Orthorhombic ScNiSn from first principles

The starting structure is Materials Project mp-5186.

VASP relaxed the atoms and the lattice in PBE, with PBE PAW potentials (Sc_sv, Ni_pv, Sn_d), a 520 eV cutoff, Gaussian smearing of 0.1 eV and 4×6×4 k-points along the computed cell's own vectors. The spins are collinear and spin–orbit coupling is left out, so no moment has an orbital part. An atom's moment is the part within a sphere round it, so the atoms' moments needn't add up to the cell's.

Computing times, on virtual CPUs of a shared Intel Xeon server
Method | k-points | Work | Runs | Total CPU time
PBE (VASP) | 4×6×4 | 1 cell of 12 atoms, relaxed | 6 | 9.8 h
A total includes any relaxation, mostly from another method's geometry, and further runs for band edges, spin states, other properties or references, whose cells and meshes can differ.

The PBE formation energy is against the pure elements, each relaxed by the same method, and has no fitted corrections. In a test on known compounds, such values lay typically 0.05 eV per atom from measured enthalpies, and over 0.18 in one case of ten. It doesn't show whether the crystal is stable against other compounds.

The crystal is orthorhombic (Pnma). Its 12-atom cell in POSCAR format:
ScNiSn
1.0
6.6603 0 0
0 4.3807 0
0 0 7.5033
Sc Ni Sn
4 4 4
Direct
0.9892 0.75 0.7092
0.0108 0.25 0.2908
0.4892 0.75 0.7908
0.5108 0.25 0.2092
0.7084 0.75 0.4182
0.2916 0.25 0.5818
0.2084 0.75 0.0818
0.7916 0.25 0.9182
0.8009 0.75 0.0882
0.1991 0.25 0.9118
0.3009 0.75 0.4118
0.6991 0.25 0.5882

Spin moments in μB, in the same order of atoms:
PBE: 0.00 0.00 0.00 0.00 0.00 0.00 0.00 0.00 0.00 0.00 0.00 0.00

Property | Method and value
Net spin moment of the 12-atom cell | PBE gives 0.00 μB
Formation energy | PBE gives −0.627 eV/atom
Volume | PBE gives 18.24 Å³ per atom

In PBE the state given has no atom with a moment of 0.1 μB or more, and no gap or one of under 0.1 eV. Its spins started with sizes of 1.5 μB on Ni. The crystal was first relaxed from a start with parallel spins, and two other patterns of signs were then tried at that geometry. Both ended with much the same moments as the first. An order that wasn't tried may lie lower. The relaxation kept the symmetry of the atoms and their starting spins. Any distortions of under 0.02 Å were then averaged out.

The measured lattice constant a is 6.625 Å (Crystallography Open Database entry 1522179, 1989), while PBE gives 6.660 Å. The measured lattice constant b is 4.333 Å (Crystallography Open Database entry 1522179, 1989), while PBE gives 4.381 Å. The measured lattice constant c is 7.536 Å (Crystallography Open Database entry 1522179, 1989), while PBE gives 7.503 Å.